Relaxed structures: KLa2NbO6

Biaxial strain was applied to KLa2NbO6 in the (010) plane. Positive strain is tensile. The atoms and the rest of the lattice relaxed, so that the only stress is the imposed one.

KLa2NbO6 (C2/m), relaxed in r2SCAN+D3(BJ):
{"group": "C2/m", "cell": {"a": 12.719, "b": 5.768, "c": 8.858, "beta": 106.1}, "sites": [["K", "4i", 0.1147, 0, 0.4812], ["La", "4i", 0.09, 0.5, 0.2074], ["La", "4i", 0.1299, 0, 0.9276], ["Nb", "4i", 0.1586, 0.5, 0.7019], ["O", "4g", 0, 0.2522, 0], ["O", "4i", 0.1782, 0.5, 0.5047], ["O", "8j", 0.0484, 0.2695, 0.7044], ["O", "8j", 0.2376, 0.231, 0.1692]]}

KLa2NbO6 (C2/m), -1.5% biaxial strain in the (010) plane, relaxed in HSE06:
{"group": "C2/m", "cell": {"a": 12.552, "b": 5.825, "c": 8.77, "beta": 106.11}, "sites": [["K", "4i", 0.1145, 0, 0.4805], ["La", "4i", 0.0906, 0.5, 0.207], ["La", "4i", 0.1293, 0, 0.9271], ["Nb", "4i", 0.1583, 0.5, 0.702], ["O", "4g", 0, 0.252, 0], ["O", "4i", 0.1785, 0.5, 0.5048], ["O", "8j", 0.0478, 0.2721, 0.7042], ["O", "8j", 0.2375, 0.2285, 0.1691]]}

KLa2NbO6 (C2/m), -1.5% biaxial strain in the (010) plane, relaxed in PBEsol:
{"group": "C2/m", "cell": {"a": 12.471, "b": 5.79, "c": 8.714, "beta": 106.13}, "sites": [["K", "4i", 0.1145, 0, 0.4805], ["La", "4i", 0.0914, 0.5, 0.2071], ["La", "4i", 0.1295, 0, 0.9266], ["Nb", "4i", 0.1578, 0.5, 0.7016], ["O", "4g", 0, 0.2517, 0], ["O", "4i", 0.179, 0.5, 0.5024], ["O", "8j", 0.0461, 0.2696, 0.7028], ["O", "8j", 0.2373, 0.2304, 0.1677]]}

KLa2NbO6 (C2/m), -1.5% biaxial strain in the (010) plane, relaxed in r2SCAN:
{"group": "C2/m", "cell": {"a": 12.572, "b": 5.837, "c": 8.766, "beta": 106.1}, "sites": [["K", "4i", 0.1141, 0, 0.4803], ["La", "4i", 0.0914, 0.5, 0.2076], ["La", "4i", 0.1294, 0, 0.9265], ["Nb", "4i", 0.1578, 0.5, 0.7009], ["O", "4g", 0, 0.2518, 0], ["O", "4i", 0.1793, 0.5, 0.503], ["O", "8j", 0.0469, 0.2709, 0.702], ["O", "8j", 0.2377, 0.2291, 0.1691]]}

KLa2NbO6 (C2/m), -1.5% biaxial strain in the (010) plane, relaxed in r2SCAN+D3(BJ):
{"group": "C2/m", "cell": {"a": 12.528, "b": 5.82, "c": 8.725, "beta": 106.1}, "sites": [["K", "4i", 0.1139, 0, 0.4798], ["La", "4i", 0.0919, 0.5, 0.208], ["La", "4i", 0.1293, 0, 0.9261], ["Nb", "4i", 0.1575, 0.5, 0.7002], ["O", "4g", 0, 0.2516, 0], ["O", "4i", 0.1799, 0.5, 0.5021], ["O", "8j", 0.0464, 0.2703, 0.7007], ["O", "8j", 0.2378, 0.2294, 0.1691]]}

KLa2NbO6 (C2/m), +1.5% biaxial strain in the (010) plane, relaxed in HSE06:
{"group": "C2/m", "cell": {"a": 12.935, "b": 5.741, "c": 9.037, "beta": 106.11}, "sites": [["K", "4i", 0.1165, 0, 0.4849], ["La", "4i", 0.086, 0.5, 0.2043], ["La", "4i", 0.1304, 0, 0.9295], ["Nb", "4i", 0.1607, 0.5, 0.7072], ["O", "4g", 0, 0.2532, 0], ["O", "4i", 0.1758, 0.5, 0.5124], ["O", "8j", 0.0518, 0.2711, 0.7128], ["O", "8j", 0.2371, 0.2313, 0.1683]]}

KLa2NbO6 (C2/m), +1.5% biaxial strain in the (010) plane, relaxed in PBEsol:
{"group": "C2/m", "cell": {"a": 12.851, "b": 5.697, "c": 8.98, "beta": 106.13}, "sites": [["K", "4i", 0.1164, 0, 0.4839], ["La", "4i", 0.0871, 0.5, 0.205], ["La", "4i", 0.1307, 0, 0.9294], ["Nb", "4i", 0.16, 0.5, 0.7061], ["O", "4g", 0, 0.2528, 0], ["O", "4i", 0.1759, 0.5, 0.509], ["O", "8j", 0.0501, 0.2684, 0.711], ["O", "8j", 0.2369, 0.2334, 0.1673]]}

KLa2NbO6 (C2/m), +1.5% biaxial strain in the (010) plane, relaxed in r2SCAN:
{"group": "C2/m", "cell": {"a": 12.955, "b": 5.745, "c": 9.033, "beta": 106.1}, "sites": [["K", "4i", 0.1158, 0, 0.4838], ["La", "4i", 0.0872, 0.5, 0.2056], ["La", "4i", 0.1305, 0, 0.9291], ["Nb", "4i", 0.1601, 0.5, 0.7053], ["O", "4g", 0, 0.253, 0], ["O", "4i", 0.1762, 0.5, 0.5095], ["O", "8j", 0.0509, 0.2696, 0.7101], ["O", "8j", 0.2373, 0.2321, 0.1687]]}

KLa2NbO6 (C2/m), +1.5% biaxial strain in the (010) plane, relaxed in r2SCAN+D3(BJ):
{"group": "C2/m", "cell": {"a": 12.909, "b": 5.724, "c": 8.99, "beta": 106.1}, "sites": [["K", "4i", 0.1155, 0, 0.4829], ["La", "4i", 0.0879, 0.5, 0.2063], ["La", "4i", 0.1305, 0, 0.9289], ["Nb", "4i", 0.1597, 0.5, 0.7042], ["O", "4g", 0, 0.2528, 0], ["O", "4i", 0.1766, 0.5, 0.5079], ["O", "8j", 0.0504, 0.2689, 0.7085], ["O", "8j", 0.2374, 0.2324, 0.169]]}

KLa2NbO6 (C2/m), +3% biaxial strain in the (010) plane, relaxed in HSE06:
{"group": "C2/m", "cell": {"a": 13.126, "b": 5.71, "c": 9.171, "beta": 106.11}, "sites": [["K", "4i", 0.118, 0, 0.4883], ["La", "4i", 0.083, 0.5, 0.2017], ["La", "4i", 0.1311, 0, 0.9304], ["Nb", "4i", 0.1622, 0.5, 0.711], ["O", "4g", 0, 0.2538, 0], ["O", "4i", 0.1754, 0.5, 0.5182], ["O", "8j", 0.0538, 0.271, 0.7178], ["O", "8j", 0.2369, 0.2324, 0.1668]]}

KLa2NbO6 (C2/m), +3% biaxial strain in the (010) plane, relaxed in PBEsol:
{"group": "C2/m", "cell": {"a": 13.041, "b": 5.661, "c": 9.112, "beta": 106.13}, "sites": [["K", "4i", 0.1176, 0, 0.4866], ["La", "4i", 0.0844, 0.5, 0.2028], ["La", "4i", 0.1315, 0, 0.9306], ["Nb", "4i", 0.1613, 0.5, 0.7095], ["O", "4g", 0, 0.2533, 0], ["O", "4i", 0.175, 0.5, 0.514], ["O", "8j", 0.0521, 0.2682, 0.7159], ["O", "8j", 0.2366, 0.2347, 0.1662]]}

KLa2NbO6 (C2/m), +3% biaxial strain in the (010) plane, relaxed in r2SCAN:
{"group": "C2/m", "cell": {"a": 13.146, "b": 5.709, "c": 9.167, "beta": 106.1}, "sites": [["K", "4i", 0.117, 0, 0.4866], ["La", "4i", 0.0845, 0.5, 0.2035], ["La", "4i", 0.1312, 0, 0.9301], ["Nb", "4i", 0.1614, 0.5, 0.7086], ["O", "4g", 0, 0.2535, 0], ["O", "4i", 0.1753, 0.5, 0.5143], ["O", "8j", 0.053, 0.2694, 0.7149], ["O", "8j", 0.2371, 0.2333, 0.1677]]}

KLa2NbO6 (C2/m), +3% biaxial strain in the (010) plane, relaxed in r2SCAN+D3(BJ):
{"group": "C2/m", "cell": {"a": 13.1, "b": 5.686, "c": 9.123, "beta": 106.1}, "sites": [["K", "4i", 0.1164, 0, 0.4852], ["La", "4i", 0.0854, 0.5, 0.2045], ["La", "4i", 0.1311, 0, 0.93], ["Nb", "4i", 0.161, 0.5, 0.7071], ["O", "4g", 0, 0.2532, 0], ["O", "4i", 0.1754, 0.5, 0.5122], ["O", "8j", 0.0524, 0.2686, 0.7131], ["O", "8j", 0.2372, 0.2337, 0.1682]]}

KLa2NbO6 (C2/m), +3% biaxial strain in the (010) plane, other dimensions held, relaxed in HSE06:
{"group": "C2/m", "cell": {"a": 13.126, "b": 5.779, "c": 9.171, "beta": 106.11}, "sites": [["K", "4i", 0.1188, 0, 0.4898], ["La", "4i", 0.0823, 0.5, 0.2013], ["La", "4i", 0.1308, 0, 0.9303], ["Nb", "4i", 0.1626, 0.5, 0.712], ["O", "4g", 0, 0.254, 0], ["O", "4i", 0.1757, 0.5, 0.5191], ["O", "8j", 0.0541, 0.2729, 0.7187], ["O", "8j", 0.2367, 0.2308, 0.1665]]}

KLa2NbO6 (C2/m), +3% biaxial strain in the (010) plane, other dimensions held, relaxed in PBEsol:
{"group": "C2/m", "cell": {"a": 13.041, "b": 5.74, "c": 9.112, "beta": 106.13}, "sites": [["K", "4i", 0.1183, 0, 0.4879], ["La", "4i", 0.0839, 0.5, 0.2021], ["La", "4i", 0.1311, 0, 0.9304], ["Nb", "4i", 0.1617, 0.5, 0.7106], ["O", "4g", 0, 0.2535, 0], ["O", "4i", 0.1752, 0.5, 0.5151], ["O", "8j", 0.0524, 0.2704, 0.7169], ["O", "8j", 0.2364, 0.2329, 0.1658]]}

KLa2NbO6 (C2/m), +3% biaxial strain in the (010) plane, other dimensions held, relaxed in r2SCAN:
{"group": "C2/m", "cell": {"a": 13.146, "b": 5.788, "c": 9.167, "beta": 106.1}, "sites": [["K", "4i", 0.1176, 0, 0.4879], ["La", "4i", 0.084, 0.5, 0.2029], ["La", "4i", 0.1308, 0, 0.93], ["Nb", "4i", 0.1617, 0.5, 0.7096], ["O", "4g", 0, 0.2537, 0], ["O", "4i", 0.1754, 0.5, 0.5152], ["O", "8j", 0.0532, 0.2715, 0.7158], ["O", "8j", 0.2369, 0.2316, 0.1673]]}

KLa2NbO6 (C2/m), +3% biaxial strain in the (010) plane, other dimensions held, relaxed in r2SCAN+D3(BJ):
{"group": "C2/m", "cell": {"a": 13.1, "b": 5.768, "c": 9.123, "beta": 106.1}, "sites": [["K", "4i", 0.117, 0, 0.4865], ["La", "4i", 0.085, 0.5, 0.2039], ["La", "4i", 0.1307, 0, 0.9298], ["Nb", "4i", 0.1612, 0.5, 0.7081], ["O", "4g", 0, 0.2534, 0], ["O", "4i", 0.1755, 0.5, 0.5131], ["O", "8j", 0.0526, 0.2708, 0.714], ["O", "8j", 0.237, 0.2319, 0.1679]]}
